Relaxed structures: As4S3O

Biaxial strain was applied to As4S3O in the (001) plane. Positive strain is tensile. Indices refer to the conventional cell of the ordered crystal (P1). The atoms and the rest of the lattice relaxed, so that the only stress is the imposed one.

As4S3O (P1), relaxed in r2SCAN+D3(BJ) (our DFT code):
8
Lattice="-5.4963 0.1285 -0.0499 1.6341 -5.2705 0.0616 2.0034 0.6558 6.2183" pbc="T T T"
As -3.118 -1.627 1.008
As 0.365 -4.34 1.073
S 0.263 -2.182 1.705
S -1.523 -4.917 2.187
O 0.989 -4.623 4.379
S -1.985 -2.389 4.432
As 1.334 -2.976 5.125
As -2.126 -0.161 5.073

As4S3O (P1), relaxed in LDA (SIESTA):
8
Lattice="-5.1929 -0.1655 0.0121 1.2664 -5.0882 -0.0312 1.8641 0.8366 5.9861" pbc="T T T"
As 0.136 -4.246 1.026
As -2.973 -1.805 1.059
S -0.008 -2.01 1.58
S -1.784 -4.867 2.157
O 0.698 -4.443 4.034
S -1.919 -2.487 4.36
As 0.979 -2.746 4.789
As -2.112 -0.152 4.831

As4S3O (P1), -3% biaxial strain in the (001) plane, relaxed in r2SCAN+D3(BJ) (our DFT code):
8
Lattice="-5.3333 0.1271 -0.0945 1.5879 -5.1133 0.0545 2.0033 0.6531 6.3791" pbc="T T T"
As 0.333 -4.214 1.041
As -3.017 -1.585 0.986
S 0.22 -2.101 1.738
S -1.473 -4.791 2.247
O 1.028 -4.457 4.443
S -1.801 -2.333 4.553
As 1.341 -2.829 5.221
As -2.013 -0.135 5.182

As4S3O (P1), -3% biaxial strain in the (001) plane, relaxed in rVV10 (our DFT code):
8
Lattice="-5.301 -0.0034 -0.041 1.453 -5.1266 0.0019 1.9435 0.7558 6.4574" pbc="T T T"
As 0.227 -4.233 1.067
As -3.048 -1.676 1.057
S 0.083 -2.051 1.719
S -1.632 -4.84 2.271
O 0.905 -4.475 4.451
S -1.832 -2.418 4.665
As 1.201 -2.79 5.22
As -2.068 -0.141 5.225

As4S3O (P1), -3% biaxial strain in the (001) plane, relaxed in HSE06+D3(BJ) (our DFT code):
8
Lattice="-5.1724 0.029 -0.1066 1.4488 -4.9843 0.0661 1.9721 0.6655 6.2415" pbc="T T T"
As -2.92 -1.635 0.946
As 0.277 -4.145 1.026
S 0.17 -2.045 1.728
S -2.964 0.253 2.164
O 0.918 -4.347 4.333
S -1.75 -2.351 4.45
As -1.974 -0.159 5.049
As 1.237 -2.731 5.109

As4S3O (P1), -3% biaxial strain in the (001) plane, relaxed in LDA (SIESTA):
8
Lattice="-5.0376 -0.16 -0.0055 1.2299 -4.936 -0.0389 1.8291 0.8329 6.1183" pbc="T T T"
As 0.118 -4.121 1.002
As -2.878 -1.75 1.05
S -0.028 -1.938 1.65
S -1.746 -4.713 2.201
O 0.732 -4.311 4.119
S -1.788 -2.419 4.435
As 0.954 -2.608 4.869
As -2.048 -0.128 4.931

As4S3O (P1), -1.5% biaxial strain in the (001) plane, relaxed in r2SCAN+D3(BJ) (our DFT code):
8
Lattice="-5.4154 0.1292 -0.07 1.6121 -5.1926 0.057 2.0009 0.6535 6.2934" pbc="T T T"
As -3.068 -1.604 0.998
As 0.35 -4.277 1.059
S 0.24 -2.141 1.718
S -1.498 -4.854 2.218
O 1.008 -4.541 4.404
S -1.895 -2.362 4.49
As -2.072 -0.148 5.122
As 1.337 -2.905 5.17

As4S3O (P1), -1.5% biaxial strain in the (001) plane, relaxed in rVV10 (our DFT code):
8
Lattice="-5.3827 -0.0033 -0.0132 1.4752 -5.206 -0.0107 1.9404 0.7722 6.3716" pbc="T T T"
As 0.235 -4.294 1.075
As -3.104 -1.697 1.074
S 0.09 -2.083 1.677
S -1.664 -4.904 2.232
O 0.884 -4.542 4.394
S -1.915 -2.439 4.612
As 1.2 -2.851 5.152
As -2.119 -0.144 5.164

As4S3O (P1), -1.5% biaxial strain in the (001) plane, relaxed in HSE06+D3(BJ) (our DFT code):
8
Lattice="-5.252 0.0294 -0.0877 1.471 -5.0615 0.0669 1.9751 0.6701 6.1622" pbc="T T T"
As 0.289 -4.204 1.038
As -2.97 -1.659 0.959
S 0.182 -2.078 1.699
S -1.538 -4.798 2.205
O 0.903 -4.424 4.293
S -1.834 -2.378 4.391
As -2.021 -0.169 4.993
As 1.237 -2.8 5.054

As4S3O (P1), -1.5% biaxial strain in the (001) plane, relaxed in LDA (SIESTA):
8
Lattice="-5.1155 -0.1621 0.0036 1.2485 -5.0126 -0.0431 1.8466 0.8428 6.0505" pbc="T T T"
As 0.123 -4.183 1.011
As -2.928 -1.776 1.057
S -0.028 -1.969 1.598
S -1.77 -4.789 2.175
O 0.719 -4.369 4.061
S -1.845 -2.449 4.402
As 0.971 -2.672 4.82
As -2.075 -0.134 4.877

As4S3O (P1), +1.5% biaxial strain in the (001) plane, relaxed in r2SCAN+D3(BJ) (our DFT code):
8
Lattice="-5.5797 0.1328 -0.0383 1.6613 -5.3509 0.0724 2.0195 0.6506 6.1527" pbc="T T T"
As -3.168 -1.649 1.009
As 0.385 -4.406 1.086
S 0.291 -2.23 1.699
S -1.537 -4.987 2.161
O 0.983 -4.707 4.366
S -2.065 -2.416 4.375
As -2.17 -0.175 5.029
As 1.346 -3.05 5.094

As4S3O (P1), +1.5% biaxial strain in the (001) plane, relaxed in rVV10 (our DFT code):
8
Lattice="-5.5464 -0.0035 0.0152 1.5202 -5.3646 0.0052 1.9664 0.7674 6.2193" pbc="T T T"
As 0.264 -4.424 1.098
As -3.199 -1.748 1.084
S 0.145 -2.176 1.656
S -1.71 -5.042 2.164
O 0.854 -4.703 4.344
S -2.077 -2.503 4.492
As 1.212 -2.995 5.064
As -2.209 -0.177 5.061

As4S3O (P1), +1.5% biaxial strain in the (001) plane, relaxed in HSE06+D3(BJ) (our DFT code):
8
Lattice="-5.4112 0.0299 -0.0589 1.516 -5.2158 0.0794 1.9946 0.6716 6.0274" pbc="T T T"
As -3.067 -1.708 0.977
As 0.316 -4.326 1.063
S 0.225 -2.161 1.67
S -1.577 -4.932 2.152
O 0.876 -4.58 4.247
S -1.996 -2.431 4.281
As -2.11 -0.197 4.905
As 1.245 -2.938 4.976

As4S3O (P1), +1.5% biaxial strain in the (001) plane, relaxed in LDA (SIESTA):
8
Lattice="-5.271 -0.167 0.0035 1.2863 -5.165 0.0095 1.9039 0.8016 5.9086" pbc="T T T"
As -3.015 -1.837 1.035
As 0.162 -4.319 1.062
S 0.036 -2.068 1.602
S -1.795 -4.949 2.143
O 0.696 -4.54 4.029
S -1.989 -2.544 4.282
As 1.008 -2.84 4.779
As -2.14 -0.19 4.763

As4S3O (P1), +3% biaxial strain in the (001) plane, relaxed in r2SCAN+D3(BJ) (our DFT code):
8
Lattice="-5.6624 0.1345 -0.0358 1.686 -5.4298 0.0874 2.0459 0.6455 6.0961" pbc="T T T"
As -3.216 -1.674 1.006
As 0.401 -4.469 1.094
S 0.321 -2.28 1.699
S -1.55 -5.06 2.135
S -2.135 -2.445 4.324
O 0.985 -4.79 4.364
As -2.203 -0.19 4.991
As 1.363 -3.122 5.067

As4S3O (P1), +3% biaxial strain in the (001) plane, relaxed in rVV10 (our DFT code):
8
Lattice="-5.6287 -0.0037 -0.004 1.5429 -5.4438 0.0483 2.016 0.7373 6.1413" pbc="T T T"
As 0.287 -4.496 1.121
As -3.24 -1.778 1.06
S 0.193 -2.238 1.684
S -1.72 -5.122 2.146
O 0.867 -4.804 4.343
S -2.139 -2.55 4.401
As 1.245 -3.086 5.042
As -2.229 -0.211 4.993

As4S3O (P1), +3% biaxial strain in the (001) plane, relaxed in HSE06+D3(BJ) (our DFT code):
8
Lattice="-5.4914 0.0301 -0.0517 1.5385 -5.2927 0.0919 2.0143 0.668 5.9702" pbc="T T T"
As -3.114 -1.733 0.977
As 0.332 -4.388 1.072
S 0.253 -2.208 1.668
S -1.591 -5.003 2.127
O 0.868 -4.659 4.242
S -2.07 -2.459 4.231
As 1.255 -3.008 4.949
As -2.149 -0.213 4.868

As4S3O (P1), +3% biaxial strain in the (001) plane, relaxed in LDA (SIESTA):
8
Lattice="-5.3491 -0.1698 -0.0113 1.3053 -5.2411 0.0499 1.9491 0.7725 5.8311" pbc="T T T"
As -3.057 -1.877 1.012
As 0.19 -4.386 1.083
S 0.077 -2.123 1.624
S -1.793 -5.037 2.128
O 0.693 -4.63 4.024
S -2.053 -2.592 4.201
As -2.166 -0.224 4.698
As 1.035 -2.925 4.759

As4S3O (P1), +3% biaxial strain in the (001) plane, other dimensions held, relaxed in r2SCAN+D3(BJ) (our DFT code):
8
Lattice="-5.6629 0.1347 -0.0524 1.6858 -5.4299 0.0646 2.0632 0.6755 6.2186" pbc="T T T"
As -3.229 -1.669 1
As 0.389 -4.465 1.073
S 0.302 -2.278 1.685
S -1.551 -5.066 2.129
O 1.012 -4.76 4.442
S -2.103 -2.417 4.418
As -2.174 -0.163 5.088
As 1.385 -3.092 5.153

As4S3O (P1), +3% biaxial strain in the (001) plane, other dimensions held, relaxed in rVV10 (our DFT code):
8
Lattice="-5.6291 -0.0037 0.0086 1.5427 -5.4439 -0.0143 2.0027 0.8041 6.2947" pbc="T T T"
As 0.261 -4.481 1.082
As -3.268 -1.763 1.08
S 0.15 -2.223 1.639
S -1.73 -5.118 2.13
O 0.88 -4.748 4.42
S -2.114 -2.5 4.547
As 1.247 -3.029 5.12
As -2.217 -0.156 5.123

As4S3O (P1), +3% biaxial strain in the (001) plane, other dimensions held, relaxed in HSE06+D3(BJ) (our DFT code):
8
Lattice="-5.4921 0.0303 -0.0748 1.5383 -5.2928 0.0747 2.0396 0.694 6.0912" pbc="T T T"
As -3.129 -1.726 0.967
As 0.321 -4.384 1.053
S 0.233 -2.206 1.657
S -1.587 -5.011 2.128
O 0.902 -4.633 4.32
S -2.03 -2.436 4.321
As 1.285 -2.983 5.035
As -2.114 -0.188 4.958

As4S3O (P1), +3% biaxial strain in the (001) plane, other dimensions held, relaxed in LDA (SIESTA):
8
Lattice="-5.3497 -0.1696 0.0103 1.3054 -5.2415 -0.0302 1.9231 0.8588 5.9856" pbc="T T T"
As 0.156 -4.371 1.031
As -3.085 -1.848 1.041
S 0.034 -2.108 1.567
S -1.807 -5.024 2.112
O 0.696 -4.56 4.082
S -2.034 -2.53 4.355
As 1.024 -2.857 4.818
As -2.164 -0.153 4.827
